Relaxed structures: CaHf2Ni9

In CaHf2Ni9, one Ni atom in 27 (site 2 of 3) was replaced by Fe or Pt. All runs used one cell of 36 atoms, in which the atoms and the lattice relaxed.

CaHf2Ni9 (C2/m), spin-polarized, relaxed in r2SCAN:
{"group": "C2/m", "cell": {"a": 8.4, "b": 4.849, "c": 8.292, "beta": 109.72}, "sites": [["Ca", "2a", 0, 0, 0], ["Hf", "4i", 0.1399, 0, 0.4196], ["Ni", "2d", 0, 0.5, 0.5], ["Ni", "4i", 0.0884, 0.5, 0.2566], ["Ni", "4i", 0.1664, 0.5, 0.9992], ["Ni", "8j", 0.1659, 0.2456, 0.7433]]}

CaHf2Ni9 (C2/m), spin-polarized, relaxed in PBEsol:
{"group": "C2/m", "cell": {"a": 8.355, "b": 4.823, "c": 8.267, "beta": 109.68}, "sites": [["Ca", "2a", 0, 0, 0], ["Hf", "4i", 0.1398, 0, 0.4195], ["Ni", "2d", 0, 0.5, 0.5], ["Ni", "4i", 0.0882, 0.5, 0.257], ["Ni", "4i", 0.1664, 0.5, 0.9993], ["Ni", "8j", 0.1657, 0.2461, 0.7429]]}

Fe substituting for Ni (site 2 of 3) in CaHf2Ni9 (C2/m), 1 in 27, spin-polarized, relaxed in r2SCAN:
36
Lattice="2.4283 1.402 7.8156 -7.2853 -4.2062 0.0002 7.286 -4.2074 -0.0001" pbc="T T T"
Ni -0.01 -5.607 0.009
Ca -2.432 -4.31 0.002
Ca 2.337 -4.159 0.002
Fe -2.421 -1.398 0.006
Ni 2.426 -1.413 0.009
Ni -1.233 -6.332 2.001
Ni 1.244 -6.312 2
Ni -4.844 -4.18 2
Ni -0.011 -4.177 1.994
Ni 4.856 -4.186 2.028
Ni -3.662 -2.114 2.022
Ni -1.196 -2.115 2.028
Ni 1.186 -2.109 2.001
Ni 3.663 -2.129 1.993
Hf -2.428 -4.213 3.285
Hf 2.423 -4.204 3.285
Hf 0.005 0.003 3.271
Ni -0.001 -5.592 3.893
Ni -2.44 -1.409 3.924
Ni 2.443 -1.412 3.893
Hf -4.855 -2.803 4.542
Hf -0.005 -2.798 4.544
Hf 4.861 -2.813 4.544
Ni -1.235 -4.904 5.813
Ni 1.235 -4.902 5.81
Ni 3.625 -4.89 5.823
Ni -2.422 -2.829 5.823
Ni 2.421 -2.825 5.813
Ni 7.287 -2.82 5.786
Ni -1.199 -0.692 5.804
Ni 1.202 -0.693 5.786
Ni 3.658 -0.687 5.809
Ca -4.762 -2.749 7.814
Ni 7.29 -1.523 7.804
Ni -2.328 -1.344 7.811
Ni 2.327 -1.338 7.804

Fe substituting for Ni (site 2 of 3) in CaHf2Ni9 (C2/m), 1 in 27, spin-polarized, relaxed in PBEsol:
36
Lattice="2.4141 1.3938 7.79 -7.243 -4.1818 0.0003 7.2429 -4.1816 -0.0001" pbc="T T T"
Ni -0.007 -5.575 0.009
Ca -2.417 -4.274 0.001
Ca 2.333 -4.138 0.001
Fe -2.408 -1.39 0.003
Ni 2.411 -1.4 0.009
Ni -1.224 -6.294 1.998
Ni 1.236 -6.274 1.998
Ni -4.815 -4.156 1.998
Ni -0.012 -4.154 1.989
Ni 4.828 -4.164 2.017
Ni -3.637 -2.1 2.008
Ni -1.192 -2.101 2.017
Ni 1.18 -2.095 1.998
Ni 3.64 -2.115 1.989
Hf -2.414 -4.187 3.271
Hf 2.41 -4.179 3.271
Hf 0.004 0.002 3.259
Ni -0.001 -5.56 3.884
Ni -2.426 -1.401 3.909
Ni 2.427 -1.403 3.884
Hf -4.826 -2.787 4.53
Hf -0.004 -2.785 4.531
Hf 4.83 -2.792 4.531
Ni -1.228 -4.877 5.793
Ni 1.227 -4.876 5.791
Ni 3.606 -4.861 5.801
Ni -2.407 -2.81 5.801
Ni 2.405 -2.807 5.793
Ni 7.243 -2.807 5.769
Ni -1.189 -0.686 5.782
Ni 1.191 -0.687 5.769
Ni 3.634 -0.681 5.791
Ca -4.745 -2.74 7.789
Ni 7.247 -1.511 7.779
Ni -2.319 -1.339 7.784
Ni 2.315 -1.331 7.78

Pt substituting for Ni (site 2 of 3) in CaHf2Ni9 (C2/m), 1 in 27, spin-polarized, relaxed in r2SCAN:
36
Lattice="2.4311 1.4036 7.8579 -7.2932 -4.2107 -0.0001 7.2927 -4.2099 0.0001" pbc="T T T"
Ni -0.008 -5.611 0.002
Ca -2.434 -4.258 0.001
Ca -7.246 -4.184 0
Ca 2.388 -4.189 0.001
Ni -4.852 -2.801 0
Pt -2.422 -1.398 0.012
Ni 2.43 -1.412 0.002
Ni -1.237 -6.317 2.016
Ni 1.227 -6.331 2.017
Ni -4.87 -4.192 2.017
Ni 0.008 -4.185 2.007
Ni 1.203 -2.122 2.016
Ni 3.672 -2.11 2.007
Ni 4.862 -4.164 2.088
Ni -3.69 -2.13 2.075
Ni -1.175 -2.128 2.088
Hf -2.431 -4.221 3.306
Hf 2.422 -4.205 3.306
Hf 0.009 0.005 3.302
Ni -0.002 -5.589 3.914
Ni 2.451 -1.417 3.914
Ni -2.452 -1.416 3.952
Hf -4.852 -2.801 4.553
Hf -0.005 -2.811 4.556
Hf 4.856 -2.809 4.556
Ni -1.236 -4.899 5.836
Ni 1.235 -4.898 5.833
Ni 2.432 -2.831 5.836
Ni 7.293 -2.82 5.775
Ni -1.203 -0.695 5.795
Ni 1.204 -0.695 5.774
Ni 3.668 -0.691 5.833
Ni 3.621 -4.9 5.851
Ni -2.433 -2.835 5.851
Ni 2.42 -1.391 7.852
Ni 7.298 -1.419 7.852

Pt substituting for Ni (site 2 of 3) in CaHf2Ni9 (C2/m), 1 in 27, spin-polarized, relaxed in PBEsol:
36
Lattice="2.4189 1.3966 7.8326 -7.2545 -4.1884 -0.0009 7.2543 -4.1881 0.0005" pbc="T T T"
Ni -0.009 -5.582 0.002
Ca -7.204 -4.159 -0.001
Ca -2.421 -4.24 0
Ca 2.372 -4.165 0.001
Ni -4.819 -2.782 -0.001
Pt -2.41 -1.391 0.012
Ni 2.416 -1.405 0.002
Ni -1.228 -6.284 2.013
Ni 1.22 -6.296 2.013
Ni -4.843 -4.172 2.012
Ni 0.007 -4.166 2.001
Ni 1.199 -2.11 2.013
Ni 3.65 -2.099 2.002
Ni 4.837 -4.145 2.081
Ni -3.667 -2.117 2.067
Ni -1.171 -2.115 2.081
Hf -2.418 -4.198 3.295
Hf 2.409 -4.183 3.295
Hf 0.009 0.005 3.289
Ni -0.001 -5.56 3.901
Ni -2.439 -1.408 3.939
Ni 2.439 -1.409 3.901
Hf -4.827 -2.787 4.541
Hf -0.004 -2.795 4.543
Hf 4.831 -2.794 4.544
Ni -1.227 -4.875 5.814
Ni 1.227 -4.874 5.811
Ni 3.605 -4.874 5.83
Ni -2.419 -2.817 5.83
Ni 2.419 -2.813 5.815
Ni 7.255 -2.802 5.757
Ni -1.198 -0.692 5.775
Ni 1.201 -0.692 5.756
Ni 3.647 -0.688 5.812
Ni 2.401 -1.378 7.826
Ni 7.262 -1.42 7.826
